Relaxed structures: Co2ZnGe

Films of Co2ZnGe with (110) faces were cut to different thicknesses. Each has the bulk's composition, and bare surfaces. Indices refer to the conventional cell of the ordered crystal (P4/mmm). The in-plane lattice was held at the bulk's, and all atoms relaxed.

Co2ZnGe (P4/mmm), relaxed in r2SCAN+rVV10:
{"group": "P4/mmm", "cell": {"a": 2.836, "c": 5.651}, "sites": [["Co", "2g", 0, 0, 0.2648], ["Ge", "1d", 0.5, 0.5, 0.5], ["Zn", "1c", 0.5, 0.5, 0]]}

The (110) surface of Co2ZnGe (P4/mmm), 4.0 Å film, spin-polarized, relaxed in r2SCAN:
8
Lattice="5.6742 0 0 0 4.0232 0 0 0 15.008" pbc="T T F"
Ge 2.837 0 6.072
Zn 0 0 6.238
Co 1.555 2.012 6.766
Co 4.119 2.012 6.766
Co 1.555 0 8.242
Co 4.119 0 8.242
Zn 0 2.012 8.77
Ge 2.837 2.012 8.936

The (110) surface of Co2ZnGe (P4/mmm), 4.0 Å film, spin-polarized, relaxed in PBEsol:
8
Lattice="5.6614 0 0 0 4.0161 0 0 0 15.008" pbc="T T F"
Ge 2.831 0 6.184
Zn 0 0 6.342
Co 1.545 2.008 6.728
Co 4.117 2.008 6.728
Co 1.545 0 8.28
Co 4.117 0 8.28
Zn 0 2.008 8.666
Ge 2.831 2.008 8.824

The (110) surface of Co2ZnGe (P4/mmm), 4.0 Å film, spin-polarized, relaxed in r2SCAN+rVV10:
8
Lattice="5.6506 0 0 0 4.0115 0 0 0 15.008" pbc="T T F"
Ge 2.825 0 6.06
Zn 0 0 6.243
Co 1.557 2.006 6.77
Co 4.093 2.006 6.77
Co 1.557 0 8.238
Co 4.093 0 8.238
Zn 0 2.006 8.765
Ge 2.825 2.006 8.949

The (110) surface of Co2ZnGe (P4/mmm), 6.0 Å film, relaxed in r2SCAN:
12
Lattice="5.6742 0 0 0 4.0232 0 0 0 17.016" pbc="T T F"
Ge 2.837 0 6.29
Zn 0 0 6.486
Co 1.531 2.012 6.607
Co 4.143 2.012 6.607
Co 1.52 0 8.508
Co 4.154 0 8.508
Zn 0 2.012 8.508
Ge 2.837 2.012 8.508
Co 1.531 2.012 10.409
Co 4.143 2.012 10.409
Zn 0 0 10.53
Ge 2.837 0 10.726

The (110) surface of Co2ZnGe (P4/mmm), 6.0 Å film, relaxed in PBEsol:
12
Lattice="5.6614 0 0 0 4.0161 0 0 0 17.016" pbc="T T F"
Ge 2.831 0 6.312
Zn 0 0 6.479
Co 1.52 2.008 6.609
Co 4.141 2.008 6.609
Co 1.512 0 8.508
Co 4.149 0 8.508
Zn 0 2.008 8.508
Ge 2.831 2.008 8.508
Co 1.52 2.008 10.407
Co 4.141 2.008 10.407
Zn 0 0 10.537
Ge 2.831 0 10.704

The (110) surface of Co2ZnGe (P4/mmm), 6.0 Å film, relaxed in r2SCAN+rVV10:
12
Lattice="5.6506 0 0 0 4.0115 0 0 0 17.016" pbc="T T F"
Ge 2.825 0 6.291
Zn 0 0 6.483
Co 1.52 2.006 6.61
Co 4.131 2.006 6.61
Co 1.51 0 8.508
Co 4.141 0 8.508
Zn 0 2.006 8.508
Ge 2.825 2.006 8.508
Co 1.52 2.006 10.406
Co 4.131 2.006 10.406
Zn 0 0 10.533
Ge 2.825 0 10.725

The (110) surface of Co2ZnGe (P4/mmm), 8.0 Å film, relaxed in r2SCAN:
16
Lattice="5.6742 0 0 0 4.0232 0 0 0 19.0241" pbc="T T F"
Ge 2.837 0 6.257
Zn 0 0 6.463
Co 1.536 2.012 6.618
Co 4.138 2.012 6.618
Co 1.505 0 8.519
Co 4.169 0 8.519
Zn 0 2.012 8.521
Ge 2.837 2.012 8.519
Zn 0 0 10.503
Ge 2.837 0 10.505
Co 1.505 2.012 10.505
Co 4.169 2.012 10.505
Co 1.536 0 12.406
Co 4.138 0 12.406
Zn 0 2.012 12.561
Ge 2.837 2.012 12.767

The (110) surface of Co2ZnGe (P4/mmm), 8.0 Å film, relaxed in PBEsol:
16
Lattice="5.6614 0 0 0 4.0161 0 0 0 19.0241" pbc="T T F"
Ge 2.831 0 6.279
Zn 0 0 6.452
Co 1.528 2.008 6.625
Co 4.134 2.008 6.625
Co 1.496 0 8.514
Co 4.165 0 8.514
Zn 0 2.008 8.529
Ge 2.831 2.008 8.528
Zn 0 0 10.495
Ge 2.831 0 10.496
Co 1.496 2.008 10.51
Co 4.165 2.008 10.51
Co 1.528 0 12.4
Co 4.134 0 12.4
Zn 0 2.008 12.572
Ge 2.831 2.008 12.746

The (110) surface of Co2ZnGe (P4/mmm), 8.0 Å film, relaxed in r2SCAN+rVV10:
16
Lattice="5.6506 0 0 0 4.0115 0 0 0 19.0241" pbc="T T F"
Ge 2.825 0 6.262
Zn 0 0 6.462
Co 1.525 2.006 6.623
Co 4.125 2.006 6.623
Co 1.496 0 8.52
Co 4.155 0 8.52
Zn 0 2.006 8.525
Ge 2.825 2.006 8.522
Zn 0 0 10.499
Ge 2.825 0 10.502
Co 1.496 2.006 10.504
Co 4.155 2.006 10.504
Co 1.525 0 12.401
Co 4.125 0 12.401
Zn 0 2.006 12.562
Ge 2.825 2.006 12.762

The (110) surface of Co2ZnGe (P4/mmm), 10.0 Å film, relaxed in r2SCAN:
20
Lattice="5.6742 0 0 0 4.0232 0 0 0 21.0321" pbc="T T F"
Ge 2.837 0 6.239
Zn 0 0 6.464
Co 1.544 2.012 6.616
Co 4.13 2.012 6.616
Co 1.506 0 8.535
Co 4.168 0 8.535
Zn 0 2.012 8.503
Ge 2.837 2.012 8.511
Zn 0 0 10.516
Ge 2.837 0 10.516
Co 1.496 2.012 10.516
Co 4.178 2.012 10.516
Co 1.506 0 12.497
Co 4.168 0 12.497
Zn 0 2.012 12.529
Ge 2.837 2.012 12.521
Co 1.544 2.012 14.416
Co 4.13 2.012 14.416
Zn 0 0 14.568
Ge 2.837 0 14.793

The (110) surface of Co2ZnGe (P4/mmm), 10.0 Å film, relaxed in PBEsol:
20
Lattice="5.6614 0 0 0 4.0161 0 0 0 21.0321" pbc="T T F"
Ge 2.831 0 6.267
Zn 0 0 6.459
Co 1.535 2.008 6.623
Co 4.126 2.008 6.623
Co 1.499 0 8.533
Co 4.163 0 8.533
Zn 0 2.008 8.511
Ge 2.831 2.008 8.52
Zn 0 0 10.516
Ge 2.831 0 10.516
Co 1.488 2.008 10.516
Co 4.174 2.008 10.516
Co 1.499 0 12.499
Co 4.163 0 12.499
Zn 0 2.008 12.522
Ge 2.831 2.008 12.512
Co 1.535 2.008 14.409
Co 4.126 2.008 14.409
Zn 0 0 14.573
Ge 2.831 0 14.765

The (110) surface of Co2ZnGe (P4/mmm), 10.0 Å film, relaxed in r2SCAN+rVV10:
20
Lattice="5.6506 0 0 0 4.0115 0 0 0 21.0321" pbc="T T F"
Ge 2.825 0 6.248
Zn 0 0 6.467
Co 1.532 2.006 6.624
Co 4.119 2.006 6.624
Co 1.496 0 8.538
Co 4.154 0 8.538
Zn 0 2.006 8.511
Ge 2.825 2.006 8.516
Zn 0 0 10.516
Ge 2.825 0 10.516
Co 1.487 2.006 10.516
Co 4.163 2.006 10.516
Co 1.496 0 12.494
Co 4.154 0 12.494
Zn 0 2.006 12.521
Ge 2.825 2.006 12.516
Co 1.532 2.006 14.408
Co 4.119 2.006 14.408
Zn 0 0 14.565
Ge 2.825 0 14.784
